Relaxed structures: Au5Ga

One point defect at a time was put into Au5Ga: Ga vacancy; Au vacancy (next to 10 Au and 2 Ga). The perfect cell has 24 atoms. Its lattice was held, and the atoms relaxed.

A neutral Ga vacancy in Au5Ga (R32), 24-atom cell, relaxed in PBEsol (Quantum ESPRESSO):
{"group": "R32", "cell": {"a": 9.982, "c": 14.014}, "sites": [["Au", "6c", 0, 0, 0.3329], ["Au", "9e", 0, 0.1693, 0.5], ["Au", "9e", 0, 0.6664, 0.5], ["Au", "18f", 0.0005, 0.1648, 0.8342], ["Au", "18f", 0.0039, 0.502, 0.6674], ["Ga", "9d", 0, 0.4992, 0]]}

A neutral Au vacancy (next to 10 Au and 2 Ga) in Au5Ga (R32), 24-atom cell, relaxed in PBEsol (Quantum ESPRESSO):
23
Lattice="4.9909 -2.8815 4.6714 4.9909 2.8815 -4.6714 0 5.763 4.6714" pbc="T T T"
Au 5.805 4.286 -2.3
Au 2.368 1.426 -0.001
Au 7.442 1.538 0.047
Au 4.906 2.752 0.047
Au 5.002 5.705 0.017
Ga 5.073 0.031 0.051
Au 5.81 -1.345 2.311
Au 3.377 0.038 2.259
Au 0.85 4.326 2.339
Au 5.849 4.265 2.288
Au 3.343 5.735 2.336
Au 5.81 7.19 2.333
Au 8.242 0.059 2.36
Au 3.363 2.83 2.383
Au 8.26 2.858 2.412
Au 4.929 0.087 4.624
Ga 7.418 1.385 4.621
Au 5.145 2.89 4.624
Ga 4.986 -2.873 4.671
Ga 2.504 1.426 4.671
Au 2.54 4.284 4.655
Au 7.563 4.425 4.673
Au 3.367 2.879 6.972
